Hexagonal FeHg3OF6 from first principles

The starting structure is that of Hg4OF6 (P63mc), with the Hg on one of its sites replaced by Fe.

VASP relaxed the atoms and the lattice in PBE+U, with PBE PAW potentials (O, F, Fe_pv, Hg), a 520 eV cutoff, Gaussian smearing of 0.05 eV, U = 5.3 eV on Fe d and 3×3×4 k-points along the computed cell's own vectors. r2SCAN was run once at that geometry, with no U, from the same starting spins. The spins are collinear and spin–orbit coupling is left out, so no moment has an orbital part. An atom's moment is the part within a sphere round it, so the atoms' moments needn't add up to the cell's. In a test, such moments on V to Ni lay typically 0.2 to 0.4 μB from measured ordered moments. In a test, a search of spin orders like the one below ended with antiparallel spins for three in four known antiferromagnets, and with parallel ones for seven in eight ferromagnets.

Computing times, on virtual CPUs of a shared server
Method | k-points | Work | Runs | Total CPU time
PBE+U (VASP) | 3×3×4 | 1 cell of 22 atoms, relaxed | 10 | 4.7 h
r2SCAN (VASP) | 3×3×4 | 1 cell of 22 atoms, fixed geometry | 1 | 62 min
A total includes any relaxation, mostly from another method's geometry, and further runs for band edges, spin states, other properties or references, whose cells and meshes can differ.

A machine-learned potential finds that the relaxed structure, once disturbed, distorts and gains about 6 meV per atom or more. In a metal, r2SCAN tends to overstate moments. The PBE+U formation energy is against the pure elements, each relaxed by the same method but with no U on Fe. It includes the fitted corrections of Wang et al. (2021) that the Materials Project uses: −0.687 eV for each O, −0.462 eV for each F and −2.256 eV for each Fe. In a test on known compounds, such values lay typically 0.05 eV per atom from measured enthalpies, and over 0.18 in one case of ten. It doesn't show whether the crystal is stable against other compounds.

Property | Method and value
Net spin moment of the 22-atom cell | PBE+U gives 0.00 μB, r2SCAN gives 0.00 μB
Formation energy | PBE+U gives −1.683 eV/atom
Volume | PBE+U gives 15.23 Å³ per atom

In PBE+U the state given has antiparallel spins that cancel, and no gap or one of under 0.1 eV. Its spins started with sizes of 5 μB on Fe. The crystal was first relaxed from a start with parallel spins, and one other pattern of signs was then tried at that geometry. That lay 1 meV per atom of Fe below the first state, so it was relaxed in its turn and is the one given. The first had parallel spins, with a net moment of 9.39 μB for this cell. So small a difference leaves the true order open. The relaxation kept the symmetry of the atoms and their starting spins. Any distortions of under 0.02 Å were then averaged out.

The crystal is hexagonal (P63mc). Its 22-atom cell in extended XYZ format, in Å:
22
Lattice="8.0252 0 0 -4.0126 6.95 0 0 0 6.0058" pbc="T T T"
O 0 4.633 4.078
O 4.013 2.317 1.075
F 1.398 3.826 0.977
F 2.614 3.124 3.98
F 4.013 0.702 3.98
F -1.398 3.826 0.977
F 6.432 0.92 2.481
F 2.42 6.03 5.484
F 5.411 3.124 3.98
F 0 6.248 0.977
F -2.42 6.03 5.484
F 1.593 0.92 2.481
F 4.013 5.111 2.481
F 0 1.839 5.484
Fe 4.013 2.317 2.993
Fe 0 4.633 5.996
Hg 5.843 1.26 0.133
Hg 1.831 5.69 3.136
Hg 0 2.52 3.136
Hg 4.013 4.43 0.133
Hg 2.182 1.26 0.133
Hg -1.831 5.69 3.136

Spin moments in μB, in the same order of atoms:
PBE+U: −0.09 0.09 −0.11 0.11 0.11 −0.11 0.00 0.00 0.11 −0.11 0.00 0.00 0.00 0.00 4.30 −4.30 −0.01 0.01 0.01 −0.01 −0.01 0.01
r2SCAN: −0.12 0.12 −0.12 0.12 0.12 −0.12 0.00 0.00 0.12 −0.12 0.00 0.00 0.00 0.00 4.07 −4.07 −0.02 0.02 0.02 −0.02 −0.02 0.02